Crystal record: Y4Zn3In (R-3m)

The starting structure is a calculated one from the Alexandria database (agm005925509).

Method
We optimised the atoms and lattice with plane-wave r2SCAN in VASP, keeping the symmetry. For comparison we relaxed it with PBEsol (Quantum ESPRESSO), the machine-learned potential PET-MAD-S 1.6 and vdW-DF2 (VASP).

Computing times, on virtual CPUs of a shared Intel Xeon server
Method | k-points | One run
r2SCAN (VASP) | 9×9×9 | not given
r2SCAN (GPAW) | 9×9×9 | 12 min on 8 CPUs
PBEsol (Quantum ESPRESSO) | 9×9×9 | not given
vdW-DF2 (VASP) | 9×9×9 | not given
PET-MAD-S 1.6 | n/a | under 1 s on 1 CPU
One run is the wall time to compute the 8-atom cell from scratch, at fixed geometry with those k-points, plus any analysis of its bands, orbitals and charges, which differs between methods.

vdW-DF2 is the second nonlocal van der Waals functional, made for molecules. The density of states is a broadened average over interpolated bands, and can be 20% or more from the value at the Fermi level itself.

Structure
The crystal is trigonal (R-3m). Its primitive cell in extended XYZ format, in Å:
8
Lattice="2.5566 4.4282 0 -2.5566 4.4282 0 0 -2.9521 8.3693" pbc="T T T"
Zn 0 0 0
Zn 0 0 6.277
Zn 0 5.904 2.092
Y 0 0 3.027
Y 0 5.904 5.342
Y 0 2.952 0.94
Y 0 2.952 7.429
In 0 2.952 4.185

Properties
Property | Method and value
Formation energy (eV/atom) | r2SCAN gives −0.466, PBEsol gives −0.407, PET-MAD-S 1.6 gives −0.467, vdW-DF2 gives −0.400
Volume per atom (Å³) | r2SCAN gives 23.69, PBEsol gives 22.77, PET-MAD-S 1.6 gives 23.59, vdW-DF2 gives 25.40
Bulk modulus (GPa) | PET-MAD-S 1.6 gives 62
Density of states at E_F (states/eV per atom) | r2SCAN gives 0.77, PBEsol gives 0.96, vdW-DF2 gives 1.01

It has no band gap in r2SCAN, and the states at the Fermi level are mainly Y d.

Stability
At 0 K, PET-MAD-S 1.6 finds no imaginary vibration in a supercell of 64 atoms.